MnNi5Al4 (P4/mmm)

MnNi5Al4 was modelled from MnRu5Al4 (P4/mmm) by replacing Ru by Ni.

Method
PBEsol: plane-wave DFT (VASP), gave the structure
MACE-MPA-0: machine-learned potential, relaxed for itself
r2SCAN: meta-GGA DFT (Quantum ESPRESSO), at the PBEsol geometry

Computing times, on virtual CPUs of a shared Intel Xeon server
Method | k-points | One run
PBEsol (VASP) | 11×11×2 | not given
r2SCAN (Quantum ESPRESSO) | 11×11×2 | 25 min on 16 CPUs
MACE-MPA-0 | n/a | under 1 s on 1 CPU
PBEsol+DMFT (w2dynamics) | 12×12×2 | not given
One run is the wall time to compute the 10-atom cell from scratch, at fixed geometry with those k-points, plus any analysis of its bands, orbitals and charges, which differs between methods. DMFT's k-points and times are for primitive cells, which can have fewer atoms, and one run covers its bands and all the iterations of its loop.

The formation energy's elemental references include antiferromagnetic fcc Mn. The anisotropy is the energy with the spins across an axis, as a mean over such directions, less that with them along it. Here that axis is the crystal's main axis of symmetry. It is the spin-orbit part alone, with no dipolar or shape energy, for a perfectly ordered crystal at 0 K, from the magnetic force theorem on a finer k-mesh than the one listed (in the first method, 23×23×5). In tests on 17 metals, PBEsol gave the measured sign for 16, but came within a factor of two for only 10. The spins were started parallel, and another order may lie lower.

Structure
The crystal is tetragonal (P4/mmm). Its primitive cell in POSCAR format:
MnNi5Al4
1.0
2.8662 0 0
0 2.8662 0
0 0 14.3026
Al Mn Ni
4 1 5
Direct
0 0 0.1993
0 0 0.8007
0 0 0.4
0 0 0.6
0 0 0
0.5 0.5 0.5
0.5 0.5 0.1003
0.5 0.5 0.8997
0.5 0.5 0.3001
0.5 0.5 0.6999

Properties
Formation energy (eV/atom): PBEsol gives −0.539, MACE-MPA-0 gives −0.538
Spin moment per atom (μB): PBEsol gives 0.42, r2SCAN gives 0.47
Volume per atom (Å³): PBEsol gives 11.75, MACE-MPA-0 gives 12.14
Magnetocrystalline anisotropy per volume (positive for an easy axis), in MJ/m³: PBEsol gives 0.01

It has no band gap in PBEsol, and the states at the Fermi level are mainly Ni d. OFR2 in the program VASP has no result, as it failed a test of convergence. Dynamical mean-field theory (PBEsol+DMFT in w2dynamics; U = 6 eV and J = 0.76 eV on Mn d; U = 8.5 eV and J = 0.93 eV on Ni d) describes the paramagnet at 600 K. Such results depend on U and J. The paramagnet is a bad metal, in which d electrons of Mn scatter too strongly to form quasiparticles, so it has no mass enhancement. It has unscreened d moments of up to 3.5 μB.

Stability
At 0 K, MACE-MPA-0 finds no imaginary vibration in a supercell of 40 atoms.